Relaxed structures: GdCo5

In GdCo5, every Gd atom was replaced by Y, La or Er. Each began in the structure of GdCo5, and the atoms and the lattice relaxed within its symmetry.

YCo5 (P6/mmm), spin-polarized, relaxed in PBE (VASP):
{"group": "P6/mmm", "cell": {"a": 4.913, "c": 3.945}, "sites": [["Co", "2c", "1/3", "2/3", 0], ["Co", "3g", 0, 0.5, 0.5], ["Y", "1a", 0, 0, 0]]}

LaCo5 (P6/mmm), spin-polarized, unstable to distortion according to a learned potential, relaxed in PBE (VASP):
{"group": "P6/mmm", "cell": {"a": 5.038, "c": 3.957}, "sites": [["Co", "2c", "1/3", "2/3", 0], ["Co", "3g", 0, 0.5, 0.5], ["La", "1a", 0, 0, 0]]}
